Relaxed structures: GeSiO4

Hydrostatic pressure was applied to GeSiO4. The atoms and the lattice relaxed at each pressure.

GeSiO4 (P-3m1), at 2 GPa, relaxed in PBE (VASP):
{"group": "P-3m1", "cell": {"a": 5.409, "c": 8.947}, "sites": [["Ge", "2d", "1/3", "2/3", 0.4263], ["O", "2d", "1/3", "2/3", 0.2345], ["O", "3e", 0, 0.5, 0], ["O", "3f", 0, 0.5, 0.5], ["Si", "2d", "1/3", "2/3", 0.0545]]}

GeSiO4 (P-3m1), at 4 GPa, relaxed in PBE (VASP):
{"group": "P-3m1", "cell": {"a": 5.381, "c": 8.909}, "sites": [["Ge", "2d", "1/3", "2/3", 0.426], ["O", "2d", "1/3", "2/3", 0.2344], ["O", "3e", 0, 0.5, 0], ["O", "3f", 0, 0.5, 0.5], ["Si", "2d", "1/3", "2/3", 0.0544]]}

GeSiO4 (P-3m1), at 6 GPa, relaxed in PBE (VASP):
{"group": "P-3m1", "cell": {"a": 5.355, "c": 8.872}, "sites": [["Ge", "2d", "1/3", "2/3", 0.4257], ["O", "2d", "1/3", "2/3", 0.2343], ["O", "3e", 0, 0.5, 0], ["O", "3f", 0, 0.5, 0.5], ["Si", "2d", "1/3", "2/3", 0.0543]]}
